Relaxed structures: CuInS2

In CuInS2, one Cu atom in 8 was replaced by Mn or Ni. All runs used one cell of 32 atoms, in which the atoms and the lattice relaxed.

Mn substituting for Cu in CuInS2 (I-42d), 1 in 8, spin-polarized, relaxed in PBE (Quantum ESPRESSO):
{"group": "I-4", "cell": {"a": 7.926, "c": 22.563}, "sites": [["Cu", "2a", 0, 0, 0], ["Cu", "2b", 0, 0, 0.5], ["Cu", "2d", 0, 0.5, 0.75], ["Cu", "8g", 0.2463, 0.2498, 0.624], ["In", "4e", 0, 0, 0.2514], ["In", "4f", 0, 0.5, 0.0002], ["In", "8g", 0.2447, 0.7495, 0.6232], ["Mn", "2c", 0, 0.5, 0.25], ["S", "8g", 0.0141, 0.2612, 0.1853], ["S", "8g", 0.0153, 0.2667, 0.6873], ["S", "8g", 0.0155, 0.7652, 0.4379], ["S", "8g", 0.0156, 0.7651, 0.9379]]}

Ni substituting for Cu in CuInS2 (I-42d), 1 in 8, spin-polarized, relaxed in PBE (Quantum ESPRESSO):
{"group": "I-4", "cell": {"a": 7.874, "c": 22.387}, "sites": [["Cu", "2a", 0, 0, 0], ["Cu", "2b", 0, 0, 0.5], ["Cu", "2d", 0, 0.5, 0.75], ["Cu", "8g", 0.2475, 0.2516, 0.1257], ["In", "4e", 0, 0, 0.2495], ["In", "4f", 0, 0.5, 0.5008], ["In", "8g", 0.2484, 0.7495, 0.1254], ["Ni", "2c", 0, 0.5, 0.25], ["S", "8g", 0.0147, 0.2646, 0.6875], ["S", "8g", 0.0148, 0.7642, 0.4377], ["S", "8g", 0.0156, 0.2716, 0.1894], ["S", "8g", 0.0157, 0.7661, 0.9368]]}
